Relaxed structures: BaGa

In BaGa, a fraction x of the Ba atoms was replaced by Sr. Every composition used one cell of 12 atoms with 6 of these sites, and the atoms and the lattice relaxed.

BaGa (C2/m), relaxed in r2SCAN (our DFT code):
{"group": "C2/m", "cell": {"a": 7.712, "b": 4.442, "c": 9.476, "beta": 104.43}, "sites": [["Ba", "4i", 0.0798, 0, 0.2592], ["Ga", "4i", 0.1662, 0.5, 0.9983]]}

BaGa (C2/m), relaxed in PBEsol (our DFT code):
{"group": "C2/m", "cell": {"a": 7.598, "b": 4.383, "c": 9.226, "beta": 104.49}, "sites": [["Ba", "4i", 0.0812, 0, 0.2634], ["Ga", "4i", 0.1652, 0.5, 0.9951]]}

BaGa (C2/m), relaxed in r2SCAN+SOC (our DFT code):
{"group": "C2/m", "cell": {"a": 7.707, "b": 4.443, "c": 9.474, "beta": 104.47}, "sites": [["Ba", "4i", 0.0801, 0, 0.2593], ["Ga", "4i", 0.1663, 0.5, 0.9985]]}

BaGa (C2/m), relaxed in WC (SIESTA):
{"group": "C2/m", "cell": {"a": 7.619, "b": 4.373, "c": 9.04, "beta": 104.7}, "sites": [["Ba", "4i", 0.0811, 0, 0.2689], ["Ga", "4i", 0.1643, 0.5, 0.992]]}

Ba2SrGa3 (P-1), relaxed in PBEsol (our DFT code):
{"group": "P-1", "cell": {"a": 7.508, "b": 7.546, "c": 9.042, "alpha": 98.73, "beta": 96.25, "gamma": 119.83}, "sites": [["Ba", "2i", 0.0812, 0.593, 0.2734], ["Ba", "2i", 0.4102, 0.2523, 0.2737], ["Ga", "2i", 0.0016, 0.1682, 0.0034], ["Ga", "2i", 0.3322, 0.4994, 0.9974], ["Ga", "2i", 0.3346, 0.8338, 0.0024], ["Sr", "2i", 0.2564, 0.0837, 0.746]]}

Ba2SrGa3 (P-1), relaxed in SOGGA11 (VASP):
{"group": "P-1", "cell": {"a": 7.956, "b": 7.963, "c": 9.845, "alpha": 99.11, "beta": 94.48, "gamma": 119.92}, "sites": [["Ba", "2i", 0.0653, 0.5832, 0.2468], ["Ba", "2i", 0.3957, 0.2441, 0.2475], ["Ga", "2i", 0.007, 0.1758, 0.0223], ["Ga", "2i", 0.3276, 0.4938, 0.9774], ["Ga", "2i", 0.3378, 0.84, 0.0215], ["Sr", "2i", 0.2736, 0.093, 0.7744]]}

Ba2SrGa3 (P-1), relaxed in r2SCAN+SOC (our DFT code):
{"group": "P-1", "cell": {"a": 7.637, "b": 7.655, "c": 9.222, "alpha": 75.52, "beta": 84.42, "gamma": 60.09}, "sites": [["Ba", "2i", 0.0148, 0.9096, 0.269], ["Ba", "2i", 0.3446, 0.2498, 0.2695], ["Ga", "2i", 0.0003, 0.3326, 0.0006], ["Ga", "2i", 0.3329, 0.6674, 0.9995], ["Ga", "2i", 0.3332, 0.0003, 0.9994], ["Sr", "2i", 0.3238, 0.4128, 0.7547]]}

BaSr2Ga3 (P-1), relaxed in PBEsol (our DFT code):
{"group": "P-1", "cell": {"a": 7.492, "b": 7.496, "c": 8.811, "alpha": 98.0, "beta": 97.92, "gamma": 119.97}, "sites": [["Ba", "2i", 0.0741, 0.2453, 0.7172], ["Ga", "2i", 0.1616, 0.9954, 0.9866], ["Ga", "2i", 0.1689, 0.669, 0.0077], ["Ga", "2i", 0.4977, 0.6638, 0.9917], ["Sr", "2i", 0.2563, 0.4227, 0.2648], ["Sr", "2i", 0.4177, 0.9145, 0.7366]]}

BaSr2Ga3 (P-1), relaxed in SOGGA11 (VASP):
{"group": "P-1", "cell": {"a": 7.888, "b": 7.89, "c": 9.453, "alpha": 74.47, "beta": 82.17, "gamma": 60.04}, "sites": [["Ba", "2i", 0.1714, 0.2471, 0.7382], ["Ga", "2i", 0.1659, 0.4928, 0.0232], ["Ga", "2i", 0.1661, 0.8399, 0.9825], ["Ga", "2i", 0.4999, 0.8283, 0.0175], ["Sr", "2i", 0.1654, 0.0867, 0.2445], ["Sr", "2i", 0.4986, 0.5776, 0.7558]]}

BaSr2Ga3 (P-1), relaxed in r2SCAN+SOC (our DFT code):
{"group": "P-1", "cell": {"a": 7.577, "b": 7.586, "c": 8.98, "alpha": 74.1, "beta": 82.17, "gamma": 60.13}, "sites": [["Ba", "2i", 0.1711, 0.2538, 0.7196], ["Ga", "2i", 0.1657, 0.8354, 0.9953], ["Ga", "2i", 0.1666, 0.497, 0.0082], ["Ga", "2i", 0.4995, 0.1678, 0.9965], ["Sr", "2i", 0.1664, 0.0796, 0.2591], ["Sr", "2i", 0.497, 0.5836, 0.7417]]}

BaSr2Ga3 (P-1), relaxed in WC (SIESTA):
{"group": "P-1", "cell": {"a": 7.522, "b": 7.527, "c": 8.637, "alpha": 98.2, "beta": 98.04, "gamma": 119.96}, "sites": [["Ba", "2i", 0.0732, 0.2457, 0.714], ["Ga", "2i", 0.1565, 0.9903, 0.9728], ["Ga", "2i", 0.1724, 0.6726, 0.0179], ["Ga", "2i", 0.4957, 0.662, 0.9826], ["Sr", "2i", 0.2595, 0.4262, 0.2676], ["Sr", "2i", 0.4185, 0.9131, 0.7332]]}

BaSr5Ga6 (Cm), relaxed in PBEsol (our DFT code):
{"group": "Cm", "cell": {"a": 7.476, "b": 12.947, "c": 8.688, "beta": 106.2}, "sites": [["Ba", "2a", 0.0942, 0, 0.2859], ["Ga", "2a", 0.1688, 0.5, 0.0073], ["Ga", "2a", 0.3281, 0, 0.9846], ["Ga", "4b", 0.1689, 0.1665, 0.0061], ["Ga", "4b", 0.3307, 0.3335, 0.9918], ["Sr", "2a", 0.4073, 0.5, 0.7295], ["Sr", "4b", 0.087, 0.3334, 0.2682], ["Sr", "4b", 0.4141, 0.1688, 0.7301]]}

BaSr5Ga6 (Cm), relaxed in SOGGA11 (VASP):
{"group": "Cm", "cell": {"a": 7.851, "b": 13.598, "c": 9.299, "beta": 106.0}, "sites": [["Ba", "2a", 0.4125, 0.5, 0.7342], ["Ga", "2a", 0.1742, 0.5, 0.0222], ["Ga", "2a", 0.3272, 0, 0.9825], ["Ga", "4b", 0.1726, 0.1665, 0.0184], ["Ga", "4b", 0.3277, 0.3334, 0.9825], ["Sr", "2a", 0.0857, 0, 0.2529], ["Sr", "4b", 0.0814, 0.332, 0.253], ["Sr", "4b", 0.4184, 0.1666, 0.7502]]}

BaSr5Ga6 (Cm), relaxed in r2SCAN+SOC (our DFT code):
{"group": "Cm", "cell": {"a": 7.563, "b": 13.085, "c": 8.848, "beta": 106.08}, "sites": [["Ba", "2a", 0.093, 0, 0.2834], ["Ga", "2a", 0.1674, 0.5, 0.0028], ["Ga", "2a", 0.3302, 0, 0.9904], ["Ga", "4b", 0.1676, 0.1666, 0.002], ["Ga", "4b", 0.3317, 0.3334, 0.995], ["Sr", "2a", 0.4092, 0.5, 0.7341], ["Sr", "4b", 0.0854, 0.3333, 0.2639], ["Sr", "4b", 0.4153, 0.1686, 0.7338]]}

SrGa (C2/m), relaxed in r2SCAN (our DFT code):
{"group": "C2/m", "cell": {"a": 7.548, "b": 4.333, "c": 8.718, "beta": 106.21}, "sites": [["Ga", "4i", 0.1673, 0.5, 0.0044], ["Sr", "4i", 0.0872, 0, 0.27]]}

SrGa (C2/m), relaxed in PBEsol (our DFT code):
{"group": "C2/m", "cell": {"a": 7.449, "b": 4.3, "c": 8.582, "beta": 106.37}, "sites": [["Ga", "4i", 0.1691, 0.5, 0.0074], ["Sr", "4i", 0.0891, 0, 0.2733]]}

SrGa (C2/m), relaxed in SOGGA11 (VASP):
{"group": "C2/m", "cell": {"a": 7.81, "b": 4.508, "c": 9.148, "beta": 106.25}, "sites": [["Ga", "4i", 0.1722, 0.5, 0.0166], ["Sr", "4i", 0.0847, 0, 0.2578]]}

SrGa (C2/m), relaxed in r2SCAN+SOC (our DFT code):
{"group": "C2/m", "cell": {"a": 7.534, "b": 4.34, "c": 8.721, "beta": 106.25}, "sites": [["Ga", "4i", 0.1679, 0.5, 0.0044], ["Sr", "4i", 0.0877, 0, 0.27]]}

SrGa (C2/m), relaxed in WC (SIESTA):
{"group": "C2/m", "cell": {"a": 7.517, "b": 4.305, "c": 8.437, "beta": 106.51}, "sites": [["Ga", "4i", 0.1715, 0.5, 0.0182], ["Sr", "4i", 0.087, 0, 0.2739]]}
